Relaxed structures: HfTi6C2N5

Biaxial strain was applied to HfTi6C2N5 in the (0001) plane. Positive strain is tensile. The atoms and the rest of the lattice relaxed, so that the only stress is the imposed one.

HfTi6C2N5 (R3m), -1.2% biaxial strain in the (0001) plane, relaxed in PBEsol (VASP):
{"group": "R3m", "cell": {"a": 2.991, "c": 52.227}, "sites": [["C", "3a", 0, 0, 0.0715], ["C", "3a", 0, 0, 0.7865], ["Hf", "3a", 0, 0, 0.2857], ["N", "3a", 0, 0, 0.2131], ["N", "3a", 0, 0, 0.3577], ["N", "3a", 0, 0, 0.5003], ["N", "3a", 0, 0, 0.6447], ["N", "3a", 0, 0, 0.9263], ["Ti", "3a", 0, 0, 0.0012], ["Ti", "3a", 0, 0, 0.1427], ["Ti", "3a", 0, 0, 0.429], ["Ti", "3a", 0, 0, 0.5692], ["Ti", "3a", 0, 0, 0.7153], ["Ti", "3a", 0, 0, 0.8569]]}

HfTi6C2N5 (R3m), -2.4% biaxial strain in the (0001) plane, relaxed in PBEsol (VASP):
{"group": "R3m", "cell": {"a": 2.954, "c": 52.66}, "sites": [["C", "3a", 0, 0, 0.2136], ["C", "3a", 0, 0, 0.9284], ["Hf", "3a", 0, 0, 0.7143], ["N", "3a", 0, 0, 0.0738], ["N", "3a", 0, 0, 0.3551], ["N", "3a", 0, 0, 0.4998], ["N", "3a", 0, 0, 0.6422], ["N", "3a", 0, 0, 0.787], ["Ti", "3a", 0, 0, 0.1432], ["Ti", "3a", 0, 0, 0.2847], ["Ti", "3a", 0, 0, 0.4308], ["Ti", "3a", 0, 0, 0.571], ["Ti", "3a", 0, 0, 0.8574], ["Ti", "3a", 0, 0, 0.9987]]}

HfTi6C2N5 (R3m), -3.6% biaxial strain in the (0001) plane, relaxed in PBEsol (VASP):
{"group": "R3m", "cell": {"a": 2.918, "c": 53.104}, "sites": [["C", "3a", 0, 0, 0.0716], ["C", "3a", 0, 0, 0.7864], ["Hf", "3a", 0, 0, 0.2857], ["N", "3a", 0, 0, 0.2129], ["N", "3a", 0, 0, 0.3579], ["N", "3a", 0, 0, 0.5001], ["N", "3a", 0, 0, 0.6451], ["N", "3a", 0, 0, 0.926], ["Ti", "3a", 0, 0, 0.0014], ["Ti", "3a", 0, 0, 0.1426], ["Ti", "3a", 0, 0, 0.429], ["Ti", "3a", 0, 0, 0.5692], ["Ti", "3a", 0, 0, 0.7154], ["Ti", "3a", 0, 0, 0.8566]]}

HfTi6C2N5 (R3m), -3.6% biaxial strain in the (0001) plane, other dimensions held, relaxed in PBEsol (VASP):
{"group": "R3m", "cell": {"a": 2.918, "c": 51.806}, "sites": [["C", "3a", 0, 0, 0.0716], ["C", "3a", 0, 0, 0.7864], ["Hf", "3a", 0, 0, 0.2857], ["N", "3a", 0, 0, 0.2129], ["N", "3a", 0, 0, 0.3579], ["N", "3a", 0, 0, 0.5001], ["N", "3a", 0, 0, 0.6451], ["N", "3a", 0, 0, 0.926], ["Ti", "3a", 0, 0, 0.0013], ["Ti", "3a", 0, 0, 0.1427], ["Ti", "3a", 0, 0, 0.429], ["Ti", "3a", 0, 0, 0.5691], ["Ti", "3a", 0, 0, 0.7153], ["Ti", "3a", 0, 0, 0.8567]]}
